Relaxed structures: Ba2Cu4Zn5

Films of Ba2Cu4Zn5 with (001) faces were cut to different thicknesses. Each has the bulk's composition, and bare surfaces. Indices refer to the conventional cell of the ordered crystal (C2/m). The in-plane lattice was held at the bulk's, and all atoms relaxed.

Ba2Cu4Zn5 (C2/m), relaxed in PBEsol:
{"group": "C2/m", "cell": {"a": 12.823, "b": 5.404, "c": 7.79, "beta": 127.06}, "sites": [["Ba", "4i", 0.2293, 0.5, 0.304], ["Cu", "4i", 0.1078, 0.5, 0.5556], ["Cu", "4i", 0.2278, 0, 0.0637], ["Zn", "2a", 0, 0, 0], ["Zn", "8j", 0.051, 0.2515, 0.7677]]}

The (001) surface of Ba2Cu4Zn5 (C2/m), 6.2 Å film, relaxed in r2SCAN:
11
Lattice="5.4908 0 0 -2.7454 6.4858 0 0 0 18.5315" pbc="T T F"
Cu 2.745 1.8 6.495
Ba 2.745 6.183 7.175
Zn 1.355 3.031 8.031
Zn 4.136 3.031 8.031
Cu 2.745 1.034 8.732
Zn 0 4.765 9.266
Cu 0 2.01 9.799
Zn 1.391 0.013 10.501
Zn 4.1 0.013 10.501
Ba 2.745 3.347 11.357
Cu 0 1.244 12.037

The (001) surface of Ba2Cu4Zn5 (C2/m), 6.2 Å film, relaxed in PBEsol:
11
Lattice="5.4039 0 0 -2.7019 6.4117 0 0 0 18.5315" pbc="T T F"
Cu 2.702 1.693 6.497
Ba 2.702 6.135 7.22
Zn 1.342 3.012 7.984
Zn 4.062 3.012 7.984
Cu 2.702 1.021 8.769
Zn 0 4.71 9.266
Cu 0 1.988 9.763
Zn -1.342 6.409 10.547
Zn 1.342 6.409 10.547
Ba 2.702 3.286 11.311
Cu 0 1.316 12.034

The (001) surface of Ba2Cu4Zn5 (C2/m), 12.4 Å film, relaxed in r2SCAN:
22
Lattice="5.4908 0 0 -2.7454 6.4858 0 0 0 24.7548" pbc="T T F"
Cu 2.745 1.641 6.517
Ba 2.745 6.158 7.117
Zn 1.406 2.984 7.996
Zn 4.085 2.984 7.996
Cu 2.745 0.863 8.776
Zn 0 4.741 9.267
Cu 0 1.963 9.683
Zn 1.357 0.001 10.636
Zn 4.134 0.001 10.636
Ba 2.745 3.196 11.203
Cu 0 1.769 12.068
Cu 2.745 6.04 12.687
Ba 0 4.613 13.552
Zn 1.357 1.322 14.118
Zn 4.134 1.322 14.118
Cu 2.745 5.845 15.072
Zn 2.745 3.068 15.488
Cu 2.745 0.46 15.979
Zn -1.339 4.825 16.759
Zn 1.339 4.825 16.759
Ba 0 1.651 17.638
Cu 0 6.168 18.238

The (001) surface of Ba2Cu4Zn5 (C2/m), 12.4 Å film, relaxed in PBEsol:
22
Lattice="5.4039 0 0 -2.7019 6.4117 0 0 0 24.7548" pbc="T T F"
Cu 2.702 1.581 6.525
Ba 2.702 6.112 7.19
Zn 1.384 2.974 7.977
Zn 4.02 2.974 7.977
Cu 2.702 0.881 8.808
Zn 0 4.683 9.295
Cu 0 1.934 9.67
Zn 1.345 0.002 10.675
Zn 4.059 0.002 10.675
Ba 2.702 3.17 11.19
Cu 0 1.769 12.051
Cu 2.702 5.951 12.704
Ba 0 4.55 13.565
Zn 1.345 1.306 14.08
Zn 4.059 1.306 14.08
Cu 2.702 5.786 15.085
Zn 2.702 3.036 15.459
Cu 2.702 0.427 15.946
Zn -1.318 4.746 16.778
Zn 1.318 4.746 16.778
Ba 0 1.608 17.565
Cu 0 6.139 18.229

The (001) surface of Ba2Cu4Zn5 (C2/m), 18.7 Å film, relaxed in r2SCAN:
33
Lattice="5.4908 0 0 -2.7454 6.4858 0 0 0 30.978" pbc="T T F"
Cu 2.745 1.716 6.502
Ba 2.745 6.216 7.103
Zn 1.396 3.049 7.965
Zn 4.094 3.049 7.965
Cu 2.745 0.926 8.764
Zn 0 4.789 9.255
Cu 0 1.998 9.657
Zn 1.364 0.038 10.639
Zn 4.127 0.038 10.639
Ba 2.745 3.224 11.19
Cu 0 1.771 12.036
Cu 2.745 6.041 12.687
Ba 0 4.596 13.555
Zn 1.34 1.274 14.086
Zn 4.15 1.274 14.086
Cu 2.745 5.662 15.066
Zn 2.745 3.044 15.489
Cu 2.745 0.426 15.912
Zn -1.34 4.814 16.892
Zn 1.34 4.814 16.892
Ba 0 1.491 17.423
Cu 2.745 0.047 18.291
Cu 0 4.317 18.942
Ba 2.745 2.864 19.788
Zn -1.364 6.05 20.339
Zn 1.364 6.05 20.339
Cu 0 4.09 21.321
Zn 0 1.299 21.723
Cu 2.745 5.162 22.214
Zn 1.396 3.039 23.013
Zn 4.094 3.039 23.013
Ba 0 6.358 23.875
Cu 2.745 4.372 24.476

The (001) surface of Ba2Cu4Zn5 (C2/m), 18.7 Å film, relaxed in PBEsol:
33
Lattice="5.4039 0 0 -2.7019 6.4117 0 0 0 30.978" pbc="T T F"
Cu 2.702 1.646 6.529
Ba 2.702 6.162 7.197
Zn 1.378 3.031 7.971
Zn 4.026 3.031 7.971
Cu 2.702 0.936 8.813
Zn 0 4.727 9.302
Cu 0 1.97 9.668
Zn 1.35 0.037 10.69
Zn 4.054 0.037 10.69
Ba 2.702 3.197 11.199
Cu 0 1.781 12.044
Cu 2.702 5.96 12.712
Ba 0 4.541 13.577
Zn 1.331 1.276 14.073
Zn 4.072 1.276 14.073
Cu 2.702 5.638 15.087
Zn 2.702 3.009 15.489
Cu 2.702 0.381 15.891
Zn -1.331 4.743 16.905
Zn 1.331 4.743 16.905
Ba 0 1.478 17.401
Cu 2.702 0.058 18.266
Cu 0 4.238 18.934
Ba 2.702 2.821 19.779
Zn -1.35 5.981 20.288
Zn 1.35 5.981 20.288
Cu 0 4.048 21.31
Zn 0 1.291 21.676
Cu 2.702 5.082 22.165
Zn 1.378 2.987 23.007
Zn 4.026 2.987 23.007
Ba 0 6.268 23.781
Cu 2.702 4.372 24.449
